W2CoPtP2 (Pmn21)

The starting structure is that of CoWP (Pnma), with half of the Co replaced by Pt in one ordered arrangement.

How was it computed?
The geometry is from PBE (GPAW, 650 eV cutoff) under symmetry constraints. Values from the machine-learned potential MACE-MPA-0 follow a separate relaxation.

Computing times, on virtual CPUs of a shared server
Method | k-points | One run
PBE (GPAW) | 8×5×4 | 2.6 min on 8 CPUs
MACE-MPA-0 | n/a | under 1 s on 1 CPU
One run is the wall time to compute the 12-atom cell from scratch, at fixed geometry with those k-points, plus any analysis of its bands, orbitals and charges, which differs between methods.

The density of states is a broadened average over interpolated bands, and can be 20% or more from the value at the Fermi level itself. The properties listed below are for a state with no moment on Co. The formation energy's elemental references include orthorhombic P.

Where are the atoms?
The crystal is orthorhombic (Pmn21). Its primitive cell in extended XYZ format, in Å:
12
Lattice="3.9628 0 0 0 5.823 0 0 0 7.0486" pbc="T T T"
P 1.981 2.942 6.228
P 1.981 5.753 4.42
P 0 0.07 0.896
P 0 2.881 2.703
Co 1.981 5.125 6.497
Co 0 0.698 2.973
W 1.981 4.647 2.366
W 1.981 1.559 1.113
W 0 4.264 4.637
W 0 1.176 5.891
Pt 1.981 2.228 4.046
Pt 0 3.595 0.521

What does the calculation predict?
Property | PBE | MACE-MPA-0
Formation energy (eV/atom) | −0.232 | −0.235
Volume per atom (Å³) | 13.55 | 13.44
Bulk modulus (GPa) | n/a | 251
Density of states within 0.4 eV of E_F (states/eV per atom) | 0.61 | n/a

It has no band gap in PBE, and the states at the Fermi level are mainly W d and Co d.

What is known of its stability?
At 0 K, MACE-MPA-0 finds a vibration that is very soft or unstable.